Crystal record: La2NiInSb4 (P-4m2)

This crystal was modelled from La2NiZnSb4 (P-4m2; itself made from LaCuSb2 by substitution) by replacing Zn by Li, then replacing Li by In.

How was it computed?
PBE: plane-wave DFT (VASP), gave the structure
PET-OMat-S: machine-learned potential, relaxed for itself
r2SCAN: meta-GGA DFT (our DFT code), relaxed for itself
PBEsol: plane-wave DFT (our DFT code), relaxed for itself

Computing times, on virtual CPUs of a shared Intel Xeon (Granite Rapids) server
Method | k-points | One run
PBE (VASP) | 9×9×4 | not given
PBEsol (our DFT code) | 9×9×4 | 60 s on 1 CPU
r2SCAN (our DFT code) | 9×9×4 | 3.1 min on 1 CPU
PET-OMat-S | n/a | under 1 s on 1 CPU
One run is the wall time to compute the 8-atom cell from scratch, at fixed geometry with those k-points, plus any analysis of its bands, orbitals and charges, which differs between methods.

A machine-learned potential finds that this structure, once disturbed, distorts and gains at least 30 meV per atom. The density of states is a broadened average over interpolated bands, and can be 20% or more from the value at the Fermi level itself. The properties listed below are for a state with no moment on Ni.

Where are the atoms?
The crystal is tetragonal (P-4m2). Its primitive cell in extended XYZ format, in Å:
8
Lattice="0 0 4.416 -4.416 0 0 0 -10.8544 0" pbc="T T T"
Ni 0 -5.427 0
In -2.208 -5.427 2.208
Sb -2.208 0 2.208
Sb 0 0 0
Sb -2.208 -3.572 0
Sb 0 -7.282 2.208
La -2.208 -8.327 0
La 0 -2.528 2.208

What does the calculation predict?
Formation energy (eV/atom): PBE gives −0.635, PET-OMat-S gives −0.617, r2SCAN gives −0.731, PBEsol gives −0.661
Volume per atom (Å³): PBE gives 26.46, PET-OMat-S gives 26.33, r2SCAN gives 26.42, PBEsol gives 25.17
Density of states at E_F (states/eV per atom): PBE gives 0.30, r2SCAN gives 0.24, PBEsol gives 0.28
Highest phonon at Γ (cm⁻¹): PET-OMat-S gives 160

It has no band gap in PBE.

What is known of its stability?
At 0 K, PBE in our DFT code finds it unstable, with imaginary vibration at the zone centre (down to 58i cm⁻¹).